Relaxed structures: Pd5Ag2As

Biaxial strain was applied to Pd5Ag2As in the (110) plane. Positive strain is tensile. Indices refer to the conventional cell of the ordered crystal (I4/mmm). The atoms and the rest of the lattice relaxed, so that the only stress is the imposed one.

Pd5Ag2As (I4/mmm), relaxed in r2SCAN (VASP):
{"group": "I4/mmm", "cell": {"a": 4.211, "c": 14.106}, "sites": [["Ag", "4e", 0, 0, 0.2485], ["As", "2b", 0, 0, 0.5], ["Pd", "2a", 0, 0, 0], ["Pd", "8g", 0, 0.5, 0.1153]]}

Pd5Ag2As (I4/mmm), relaxed in PBEsol (VASP):
{"group": "I4/mmm", "cell": {"a": 4.091, "c": 14.455}, "sites": [["Ag", "4e", 0, 0, 0.2493], ["As", "2b", 0, 0, 0.5], ["Pd", "2a", 0, 0, 0], ["Pd", "8g", 0, 0.5, 0.1173]]}

Pd5Ag2As (I4/mmm), -0.75% biaxial strain in the (110) plane, relaxed in r2SCAN (VASP):
{"group": "Fmmm", "cell": {"a": 5.908, "b": 6.032, "c": 14.012}, "sites": [["Ag", "8i", 0, 0, 0.2484], ["As", "4b", 0, 0, 0.5], ["Pd", "4a", 0, 0, 0], ["Pd", "16j", 0.25, 0.25, 0.1152]]}

Pd5Ag2As (I4/mmm), -0.75% biaxial strain in the (110) plane, relaxed in PBEsol (VASP):
{"group": "Fmmm", "cell": {"a": 5.742, "b": 5.855, "c": 14.349}, "sites": [["Ag", "8i", 0, 0, 0.2492], ["As", "4b", 0, 0, 0.5], ["Pd", "4a", 0, 0, 0], ["Pd", "16j", 0.25, 0.25, 0.1171]]}

Pd5Ag2As (I4/mmm), -1.5% biaxial strain in the (110) plane, relaxed in r2SCAN (VASP):
{"group": "Fmmm", "cell": {"a": 5.864, "b": 6.117, "c": 13.906}, "sites": [["Ag", "8i", 0, 0, 0.2483], ["As", "4b", 0, 0, 0.5], ["Pd", "4a", 0, 0, 0], ["Pd", "16j", 0.25, 0.25, 0.1151]]}

Pd5Ag2As (I4/mmm), -1.5% biaxial strain in the (110) plane, relaxed in PBEsol (VASP):
{"group": "Fmmm", "cell": {"a": 5.699, "b": 5.932, "c": 14.24}, "sites": [["Ag", "8i", 0, 0, 0.2491], ["As", "4b", 0, 0, 0.5], ["Pd", "4a", 0, 0, 0], ["Pd", "16j", 0.25, 0.25, 0.1169]]}

Pd5Ag2As (I4/mmm), -2.25% biaxial strain in the (110) plane, relaxed in r2SCAN (VASP):
{"group": "Fmmm", "cell": {"a": 5.819, "b": 6.209, "c": 13.8}, "sites": [["Ag", "8i", 0, 0, 0.2481], ["As", "4b", 0, 0, 0.5], ["Pd", "4a", 0, 0, 0], ["Pd", "16j", 0.25, 0.25, 0.115]]}

Pd5Ag2As (I4/mmm), -2.25% biaxial strain in the (110) plane, relaxed in PBEsol (VASP):
{"group": "Fmmm", "cell": {"a": 5.656, "b": 6.016, "c": 14.132}, "sites": [["Ag", "8i", 0, 0, 0.2489], ["As", "4b", 0, 0, 0.5], ["Pd", "4a", 0, 0, 0], ["Pd", "16j", 0.25, 0.25, 0.1168]]}

Pd5Ag2As (I4/mmm), -2.25% biaxial strain in the (110) plane, other dimensions held, relaxed in r2SCAN (VASP):
{"group": "Fmmm", "cell": {"a": 5.819, "b": 5.953, "c": 13.8}, "sites": [["Ag", "8i", 0, 0, 0.2487], ["As", "4b", 0, 0, 0.5], ["Pd", "4a", 0, 0, 0], ["Pd", "16j", 0.25, 0.25, 0.1164]]}

Pd5Ag2As (I4/mmm), -2.25% biaxial strain in the (110) plane, other dimensions held, relaxed in PBEsol (VASP):
{"group": "Fmmm", "cell": {"a": 5.656, "b": 5.786, "c": 14.132}, "sites": [["Ag", "8i", 0, 0, 0.2494], ["As", "4b", 0, 0, 0.5], ["Pd", "4a", 0, 0, 0], ["Pd", "16j", 0.25, 0.25, 0.118]]}
